Crystal record: VMoPt14 (Imm2)

VMoPt14 was modelled from VNi7 (P-6m2) by replacing 50% of the V by Mo in an ordered pattern, then replacing Ni by Pt.

How was it computed?
The DFT code relaxed the cell in r2SCAN, with the DFT code's soft PAW datasets, plane waves to 500 eV, Gaussian smearing of 0.1 eV. That geometry also served for the hybrid HSE06. A copy was also relaxed with the machine-learned potential PET-OMat-S.

Computing times, on virtual CPUs of a shared AMD EPYC server
Method | k-points | One run
r2SCAN | 7×7×7 | 3.9 min on 2 CPUs
r2SCAN+rVV10 | 7×7×7 | 2.6 min on 2 CPUs
HSE06 | 7×7×7 | 4.1 min on 16 CPUs
PET-OMat-S | n/a | under 1 s on 1 CPU
PBEsol+DMFT (w2dynamics) | 8×8×8 | not given
One run is the wall time to compute the 16-atom cell from scratch, at fixed geometry with those k-points, plus any analysis of its bands, orbitals and charges, which differs between methods. DMFT's k-points and times are for primitive cells, which can have fewer atoms, and one run covers its bands and all the iterations of its loop.

HSE06 tends to make a metal's bands too wide and its moments too large, so a GGA is often nearer to measurement. The density of states is a broadened average over interpolated bands, and can be 20% or more from the value at the Fermi level itself.

Where are the atoms?
data_VMoPt14
_symmetry_space_group_name_H-M 'Imm2'
_symmetry_Int_Tables_number 44
_cell_length_a 5.51
_cell_length_b 9.218
_cell_length_c 9.557
_cell_angle_alpha 90
_cell_angle_beta 90
_cell_angle_gamma 90
loop_
_atom_site_label
_atom_site_fract_x
_atom_site_fract_y
_atom_site_fract_z
Mo1 0 0.5 0
V1 0 0 0.0003
Pt1 0 0.2499 0.3334
Pt2 0.2496 0 0.7512
Pt3 0.2494 0 0.2484
Pt4 0 0.5 0.4993
Pt5 0 0 0.5002
Pt6 0.2462 0.249 0.082
Pt7 0 0.2492 0.8362

What is known of its stability?
At 0 K, PET-OMat-S finds no imaginary vibration in a supercell of 32 atoms.

What does the calculation predict?
Method | Formation energy (eV/atom) | Volume per atom (Å³) | Bulk modulus (GPa) | Density of states within 0.4 eV of E_F (states/eV per atom)
r2SCAN | −0.137 | 15.17 | n/a | 1.22
HSE06 | n/a | n/a | n/a | 0.92
PET-OMat-S | −0.147 | 15.52 | 236 | n/a

It has no band gap in r2SCAN, and the states at the Fermi level are mainly Pt d. It has none in HSE06 either. Dynamical mean-field theory (PBEsol+DMFT in w2dynamics; U = 3.2 eV and J = 0.53 eV on Mo d; U = 4.9 eV and J = 0.64 eV on V d) describes the paramagnet at 600 K. Such results depend on U and J. The paramagnet is a Fermi liquid. It has a mass enhancement of 1.1 and unscreened d moments of up to 0.7 μB.